Relaxed structures: BaYPt4

In BaYPt4, every Pt atom was replaced by Pd or Ag. Each began in the structure of BaYPt4, and the atoms and the lattice relaxed within its symmetry.

BaYPt4 (F-43m), relaxed in r2SCAN (VASP):
{"group": "F-43m", "cell": {"a": 7.817}, "sites": [["Ba", "4a", 0, 0, 0], ["Pt", "16e", 0.1245, 0.1245, 0.6245], ["Y", "4c", 0.25, 0.25, 0.25]]}

BaYPt4 (F-43m), relaxed in r2SCAN-L (VASP):
{"group": "F-43m", "cell": {"a": 7.866}, "sites": [["Ba", "4a", 0, 0, 0], ["Pt", "16e", 0.1245, 0.1245, 0.6245], ["Y", "4c", 0.25, 0.25, 0.25]]}

BaYPd4 (F-43m), relaxed in PBEsol (VASP):
{"group": "F-43m", "cell": {"a": 7.739}, "sites": [["Ba", "4a", 0, 0, 0], ["Pd", "16e", 0.1244, 0.1244, 0.6244], ["Y", "4c", 0.25, 0.25, 0.25]]}

BaYPd4 (F-43m), relaxed in r2SCAN-L (VASP):
{"group": "F-43m", "cell": {"a": 7.879}, "sites": [["Ba", "4a", 0, 0, 0], ["Pd", "16e", 0.1242, 0.1242, 0.6242], ["Y", "4c", 0.25, 0.25, 0.25]]}

BaYAg4 (F-43m), relaxed in PBEsol (VASP):
{"group": "F-43m", "cell": {"a": 8.139}, "sites": [["Ag", "16e", 0.1238, 0.1238, 0.6238], ["Ba", "4a", 0, 0, 0], ["Y", "4c", 0.25, 0.25, 0.25]]}

BaYAg4 (F-43m), relaxed in r2SCAN-L (VASP):
{"group": "F-43m", "cell": {"a": 8.324}, "sites": [["Ag", "16e", 0.1236, 0.1236, 0.6236], ["Ba", "4a", 0, 0, 0], ["Y", "4c", 0.25, 0.25, 0.25]]}

BaYAg4 (F-43m), held on the lattice of BaYPt4, relaxed in r2SCAN (VASP):
{"group": "F-43m", "cell": {"a": 7.817}, "sites": [["Ag", "16e", 0.1241, 0.1241, 0.6241], ["Ba", "4a", 0, 0, 0], ["Y", "4c", 0.25, 0.25, 0.25]]}

BaYAg4 (F-43m), held on the lattice of BaYPt4, relaxed in PBEsol (VASP):
{"group": "F-43m", "cell": {"a": 7.738}, "sites": [["Ag", "16e", 0.1242, 0.1242, 0.6242], ["Ba", "4a", 0, 0, 0], ["Y", "4c", 0.25, 0.25, 0.25]]}

BaYAg4 (F-43m), held on the lattice of BaYPt4, relaxed in r2SCAN-L (VASP):
{"group": "F-43m", "cell": {"a": 7.866}, "sites": [["Ag", "16e", 0.1241, 0.1241, 0.6241], ["Ba", "4a", 0, 0, 0], ["Y", "4c", 0.25, 0.25, 0.25]]}
